Relaxed structures: AgInSeS

In AgInSeS, every In atom was replaced by Al or Ga. Each began in the structure of AgInSeS, and the atoms and the lattice relaxed within its symmetry.

AgAlSeS (I212121), relaxed in PBE (GPAW):
{"group": "I2_12_12_1", "cell": {"a": 5.805, "b": 5.964, "c": 10.815}, "sites": [["Ag", "4c", 0, 0.25, 0.6093], ["Al", "4c", 0, 0.25, 0.1207], ["S", "4b", 0.25, 0.4513, 0], ["Se", "4a", 0.2212, 0, 0.25]]}

AgGaSeS (I212121), held on the lattice of AgInSeS, relaxed in PBE (GPAW):
{"group": "I2_12_12_1", "cell": {"a": 5.986, "b": 6.102, "c": 11.781}, "sites": [["Ag", "4c", 0, 0.25, 0.615], ["Ga", "4c", 0, 0.25, 0.1206], ["S", "4b", 0.25, 0.4568, 0], ["Se", "4a", 0.2224, 0, 0.25]]}
